Relaxed structures: RhCuSe4

In RhCuSe4, one Cu atom in 4 was replaced by Mn, Fe or Zn. All runs used one cell of 24 atoms, in which the atoms and the lattice relaxed.

RhCuSe4 (P2/m), relaxed in PBEsol:
{"group": "P2/m", "cell": {"a": 4.797, "b": 3.65, "c": 6.663, "beta": 91.46}, "sites": [["Cu", "1a", 0, 0, 0], ["Rh", "1f", 0, 0.5, 0.5], ["Se", "2m", 0.2993, 0, 0.3805], ["Se", "2n", 0.2177, 0.5, 0.8379]]}

Mn substituting for Cu in RhCuSe4 (P2/m), 1 in 4, spin-polarized, relaxed in r2SCAN:
{"group": "C2/m", "cell": {"a": 10.052, "b": 14.655, "c": 8.164, "beta": 125.56}, "sites": [["Cu", "2b", 0, 0.5, 0], ["Cu", "4g", 0, 0.2528, 0], ["Mn", "2a", 0, 0, 0], ["Rh", "8j", 0.246, 0.3745, 0.5065], ["Se", "4i", 0.0447, 0.5, 0.3902], ["Se", "4i", 0.0482, 0, 0.3507], ["Se", "8j", 0.0435, 0.247, 0.3855], ["Se", "8j", 0.1847, 0.3778, 0.165], ["Se", "8j", 0.1918, 0.1307, 0.1526]]}

Mn substituting for Cu in RhCuSe4 (P2/m), 1 in 4, spin-polarized, relaxed in PBEsol:
{"group": "C2/m", "cell": {"a": 9.697, "b": 14.627, "c": 8.032, "beta": 126.43}, "sites": [["Cu", "2b", 0, 0.5, 0], ["Cu", "4g", 0, 0.253, 0], ["Mn", "2a", 0, 0, 0], ["Rh", "8j", 0.2496, 0.1255, 0.4905], ["Se", "4i", 0.0327, 0, 0.3302], ["Se", "4i", 0.0421, 0.5, 0.3818], ["Se", "8j", 0.0388, 0.2492, 0.3751], ["Se", "8j", 0.1961, 0.3781, 0.1687], ["Se", "8j", 0.1976, 0.1286, 0.1516]]}

Fe substituting for Cu in RhCuSe4 (P2/m), 1 in 4, spin-polarized, relaxed in r2SCAN:
{"group": "C2/m", "cell": {"a": 9.972, "b": 14.535, "c": 8.209, "beta": 123.66}, "sites": [["Cu", "2b", 0, 0.5, 0], ["Cu", "4g", 0, 0.2493, 0], ["Fe", "2a", 0, 0, 0], ["Rh", "8j", 0.2465, 0.3747, 0.4969], ["Se", "4i", 0.0442, 0.5, 0.388], ["Se", "4i", 0.0502, 0, 0.3882], ["Se", "8j", 0.0465, 0.2484, 0.3896], ["Se", "8j", 0.1803, 0.3751, 0.1583], ["Se", "8j", 0.1871, 0.126, 0.1626]]}

Fe substituting for Cu in RhCuSe4 (P2/m), 1 in 4, spin-polarized, relaxed in PBEsol (doubtful: this method may have relaxed the cell to another structure than the given one):
{"group": "C2/m", "cell": {"a": 9.641, "b": 14.593, "c": 8.01, "beta": 126.62}, "sites": [["Cu", "2b", 0, 0.5, 0], ["Cu", "4g", 0, 0.2532, 0], ["Fe", "2a", 0, 0, 0], ["Rh", "8j", 0.2472, 0.1256, 0.4887], ["Se", "4i", 0.0281, 0, 0.3183], ["Se", "4i", 0.0428, 0.5, 0.3819], ["Se", "8j", 0.0368, 0.2502, 0.3729], ["Se", "8j", 0.1927, 0.1256, 0.1486], ["Se", "8j", 0.1994, 0.3785, 0.1693]]}

Zn substituting for Cu in RhCuSe4 (P2/m), 1 in 4, relaxed in r2SCAN:
{"group": "C2/m", "cell": {"a": 9.895, "b": 14.622, "c": 8.281, "beta": 123.67}, "sites": [["Cu", "2b", 0, 0.5, 0], ["Cu", "4g", 0, 0.2498, 0], ["Rh", "8j", 0.2453, 0.3744, 0.4935], ["Se", "4i", 0.0422, 0.5, 0.3873], ["Se", "4i", 0.0521, 0, 0.3959], ["Se", "8j", 0.0454, 0.2482, 0.3896], ["Se", "8j", 0.1804, 0.3752, 0.1581], ["Se", "8j", 0.191, 0.1302, 0.171], ["Zn", "2a", 0, 0, 0]]}

Zn substituting for Cu in RhCuSe4 (P2/m), 1 in 4, relaxed in PBEsol:
{"group": "C2/m", "cell": {"a": 9.587, "b": 14.647, "c": 8.073, "beta": 123.99}, "sites": [["Cu", "2b", 0, 0.5, 0], ["Cu", "4g", 0, 0.2492, 0], ["Rh", "8j", 0.2444, 0.3745, 0.492], ["Se", "4i", 0.0379, 0.5, 0.3778], ["Se", "4i", 0.0506, 0, 0.3889], ["Se", "8j", 0.0421, 0.248, 0.3808], ["Se", "8j", 0.1874, 0.3749, 0.1558], ["Se", "8j", 0.2003, 0.1299, 0.1712], ["Zn", "2a", 0, 0, 0]]}
